Relaxed structures: HfTiGe2

Superlattices of HfTiGe2 and ZrTiGe2 were built with (001) interfaces. Each has n planes of Hf and then n of Zr, and n was varied. Indices refer to the conventional cell of the ordered crystal (Amm2). Each stands free: its atoms and lattice relaxed, so the two kinds of layer share one in-plane lattice. The two pure crystals are given unstrained, in the same structure.

HfZrTi2Ge4 (Pmm2), 1 + 1 superlattice, relaxed in PBE (GPAW):
{"group": "Pmm2", "cell": {"a": 3.853, "b": 7.542, "c": 4.887}, "sites": [["Ge", "2g", 0, 0.2374, 0.4502], ["Ge", "2h", 0.5, 0.2371, 0.947], ["Hf", "1d", 0.5, 0.5, 0.4735], ["Ti", "1a", 0, 0, 0.9257], ["Ti", "1c", 0.5, 0, 0.4262], ["Zr", "1b", 0, 0.5, 0.9742]]}

HfZrTi2Ge4 (Pmm2), 2 + 2 superlattice, relaxed in PBE (GPAW):
{"group": "Pmm2", "cell": {"a": 3.853, "b": 7.543, "c": 9.777}, "sites": [["Ge", "2g", 0, 0.2371, 0.7244], ["Ge", "2g", 0, 0.2377, 0.2244], ["Ge", "2h", 0.5, 0.2368, 0.9734], ["Ge", "2h", 0.5, 0.2379, 0.4754], ["Hf", "1b", 0, 0.5, 0.4851], ["Hf", "1d", 0.5, 0.5, 0.2367], ["Ti", "1a", 0, 0, 0.4624], ["Ti", "1a", 0, 0, 0.9649], ["Ti", "1c", 0.5, 0, 0.2141], ["Ti", "1c", 0.5, 0, 0.7133], ["Zr", "1b", 0, 0.5, 0.9871], ["Zr", "1d", 0.5, 0.5, 0.7354]]}

ZrTiGe2 (Amm2), relaxed in PBE (GPAW):
{"group": "Amm2", "cell": {"a": 7.552, "b": 3.861, "c": 4.89}, "sites": [["Ge", "4c", 0.2367, 0, 0.5509], ["Ti", "2a", 0, 0, 0.079], ["Zr", "2b", 0.5, 0, 0.0221]]}
